Relaxed structures: HfO2

In HfO2, every O atom was replaced by S or Se. Each began in the structure of HfO2, and the atoms and the lattice relaxed within its symmetry.

HfS2 (P21/c), relaxed in PBE:
{"group": "P2_1/c", "cell": {"a": 6.135, "b": 6.364, "c": 6.39, "beta": 99.6}, "sites": [["Hf", "4e", 0.2874, 0.0588, 0.202], ["S", "4e", 0.0779, 0.1439, 0.8265], ["S", "4e", 0.4294, 0.733, 0.9913]]}

HfSe2 (P21/c), relaxed in PBE:
{"group": "P2_1/c", "cell": {"a": 6.424, "b": 6.694, "c": 6.696, "beta": 99.01}, "sites": [["Hf", "4e", 0.2881, 0.0598, 0.2001], ["Se", "4e", 0.0811, 0.1382, 0.8221], ["Se", "4e", 0.4267, 0.7303, 0.9945]]}
